Orthorhombic Si2ZrO6 from first principles

This crystal was modelled from Hf2ZrO6 (Immm; itself made from HfO2 by substitution) by replacing Hf by Si.

How was it computed?
VASP relaxed the cell in r2SCAN, with PBE PAW potentials (O, Si, Zr_sv), a 520 eV cutoff, Gaussian smearing of 0.02 eV. That geometry also served for the hybrid HSE06 (VASP). A copy was also relaxed with PBEsol (VASP).

Computing times, on virtual CPUs of a shared Intel Xeon server
Method | k-points | One run
r2SCAN (VASP) | 7×7×7 | not given
r2SCAN (GPAW) | 7×7×7 | 6.9 min on 8 CPUs
PBEsol (VASP) | 7×7×7 | not given
mBJ (VASP) | 7×7×7 | not given
HSE06 (VASP) | 4×4×4 | not given
One run is the wall time to compute the 9-atom cell from scratch, at fixed geometry with those k-points, plus any analysis of its bands, orbitals and charges, which differs between methods.

The cell's proportions changed by 52% as it relaxed. A machine-learned potential finds that this structure, once disturbed, distorts and gains at least 536 meV per atom.

Where are the atoms?
data_Si2ZrO6
_symmetry_space_group_name_H-M 'Immm'
_symmetry_Int_Tables_number 71
_cell_length_a 4.546
_cell_length_b 5.016
_cell_length_c 8.366
_cell_angle_alpha 90
_cell_angle_beta 90
_cell_angle_gamma 90
loop_
_atom_site_label
_atom_site_fract_x
_atom_site_fract_y
_atom_site_fract_z
O1 0 0.2224 0.5
O2 0 0.2396 0.1958
Zr1 0 0 0
Si1 0 0 0.3355

What is known of its stability?
At 0 K, PBEsol finds it unstable, with imaginary vibration at the zone centre (down to 360i cm⁻¹).

What does the calculation predict?
Property | Method and value
Band gap (eV) | r2SCAN gives 2.69, HSE06 gives 3.63, PBEsol gives 1.89
Formation energy (eV/atom) | r2SCAN gives −2.413, PBEsol gives −2.317
Volume per atom (Å³) | r2SCAN gives 10.60, PBEsol gives 9.96
Harmonic-mean electron mass (m_e) | r2SCAN gives 0.581, PBEsol gives 0.500

In r2SCAN the gap is nearly direct; the valence edge is mainly O p; the conduction edge is mainly Si s, O s and Zr d. The machine-learned potential SevenNet-l3i5+D3(BJ) has no result, as it relaxes the crystal to another structure.